Relaxed structures: Fe2NiB2

In Fe2NiB2, every Ni atom was replaced by Mn, Co, Pd or Pt. Each began in the structure of Fe2NiB2, and the atoms and the lattice relaxed within its symmetry.

Fe2NiB2 (P4/mbm), spin-polarized, relaxed in LDA (our DFT code) (doubtful):
{"group": "P4/mbm", "cell": {"a": 5.172, "c": 2.972}, "sites": [["B", "4h", 0.1214, 0.3786, 0.5], ["Fe", "4g", 0.1695, 0.6695, 0], ["Ni", "2b", 0, 0, 0.5]]}

Fe2NiB2 (P4/mbm), spin-polarized, relaxed in r2SCAN (our DFT code) (doubtful):
{"group": "P4/mbm", "cell": {"a": 5.376, "c": 2.974}, "sites": [["B", "4h", 0.1177, 0.3823, 0.5], ["Fe", "4g", 0.1738, 0.6738, 0], ["Ni", "2b", 0, 0, 0.5]]}

Fe2MnB2 (P4/mbm), spin-polarized, relaxed in LDA (our DFT code):
{"group": "P4/mbm", "cell": {"a": 5.477, "c": 2.691}, "sites": [["B", "4h", 0.1209, 0.3791, 0.5], ["Fe", "4g", 0.1697, 0.6697, 0], ["Mn", "2b", 0, 0, 0.5]]}

Fe2MnB2 (P4/mbm), spin-polarized, relaxed in r2SCAN (our DFT code) (doubtful):
{"group": "P4/mbm", "cell": {"a": 5.543, "c": 2.911}, "sites": [["B", "4h", 0.1154, 0.3846, 0.5], ["Fe", "4g", 0.1736, 0.6736, 0], ["Mn", "2b", 0, 0, 0.5]]}

Fe2CoB2 (P4/mbm), spin-polarized, relaxed in LDA (our DFT code) (doubtful):
{"group": "P4/mbm", "cell": {"a": 5.038, "c": 3.089}, "sites": [["B", "4h", 0.1233, 0.3767, 0.5], ["Co", "2b", 0, 0, 0.5], ["Fe", "4g", 0.1726, 0.6726, 0]]}

Fe2CoB2 (P4/mbm), spin-polarized, relaxed in r2SCAN (our DFT code) (doubtful):
{"group": "P4/mbm", "cell": {"a": 5.465, "c": 2.902}, "sites": [["B", "4h", 0.1167, 0.3833, 0.5], ["Co", "2b", 0, 0, 0.5], ["Fe", "4g", 0.1741, 0.6741, 0]]}

Fe2PdB2 (P4/mbm), spin-polarized, relaxed in LDA (our DFT code):
{"group": "P4/mbm", "cell": {"a": 5.558, "c": 2.92}, "sites": [["B", "4h", 0.114, 0.386, 0.5], ["Fe", "4g", 0.1592, 0.6592, 0], ["Pd", "2b", 0, 0, 0.5]]}

Fe2PtB2 (P4/mbm), spin-polarized, relaxed in LDA (our DFT code):
{"group": "P4/mbm", "cell": {"a": 5.457, "c": 3.106}, "sites": [["B", "4h", 0.1135, 0.3865, 0.5], ["Fe", "4g", 0.158, 0.658, 0], ["Pt", "2b", 0, 0, 0.5]]}

Fe2PtB2 (P4/mbm), held on the lattice of Fe2NiB2, spin-polarized, relaxed in PBEsol (VASP) (doubtful):
{"group": "P4/mbm", "cell": {"a": 5.312, "c": 2.927}, "sites": [["B", "4h", 0.1151, 0.3849, 0.5], ["Fe", "4g", 0.1618, 0.6618, 0], ["Pt", "2b", 0, 0, 0.5]]}

Fe2PtB2 (P4/mbm), held on the lattice of Fe2NiB2, spin-polarized, relaxed in LDA (our DFT code) (doubtful):
{"group": "P4/mbm", "cell": {"a": 5.172, "c": 2.972}, "sites": [["B", "4h", 0.1142, 0.3858, 0.5], ["Fe", "4g", 0.162, 0.662, 0], ["Pt", "2b", 0, 0, 0.5]]}

Fe2PtB2 (P4/mbm), held on the lattice of Fe2NiB2, spin-polarized, relaxed in r2SCAN (our DFT code) (doubtful):
{"group": "P4/mbm", "cell": {"a": 5.375, "c": 2.974}, "sites": [["B", "4h", 0.1142, 0.3858, 0.5], ["Fe", "4g", 0.1638, 0.6638, 0], ["Pt", "2b", 0, 0, 0.5]]}
